Relaxed structures: Mg2SnBr6

Sheets with different numbers of layers were taken from layered Mg2SnBr6, stacked as in the bulk. Each sheet stands free in vacuum, and its atoms and in-plane lattice relaxed.

A sheet of Mg2SnBr6 (C2/m), 1 layer, relaxed in PBE+D3(BJ) (VASP):
9
Lattice="3.9252 0 0 -1.9626 10.5412 0 0 0 16.2705" pbc="T T F"
Br 0 5.585 6.469
Br 1.963 2.353 6.639
Br 1.963 9.643 6.608
Mg 0 3.463 8.118
Sn 1.963 7.079 8.135
Mg 1.963 0.153 8.153
Br 0 1.264 9.631
Br 1.963 4.515 9.663
Br 0 8.573 9.802

A sheet of Mg2SnBr6 (C2/m), 2 layers, relaxed in PBE+D3(BJ) (VASP):
18
Lattice="3.9263 0 0 -1.9631 10.5406 0 0 0 22.6298" pbc="T T F"
Br 0 5.549 6.443
Br 1.963 9.675 6.606
Br 1.963 2.353 6.675
Mg 0 3.466 8.146
Sn 1.963 7.073 8.076
Mg 1.963 0.153 8.17
Br 0 1.26 9.666
Br 1.963 4.551 9.659
Br 0 8.538 9.752
Br 1.963 9.236 12.878
Br 1.963 2.682 12.971
Br 0 5.973 12.964
Mg 0 3.768 14.483
Mg 1.963 7.08 14.46
Sn 1.963 0.16 14.554
Br 1.963 4.88 15.955
Br 0 8.099 16.024
Br 0 1.684 16.187
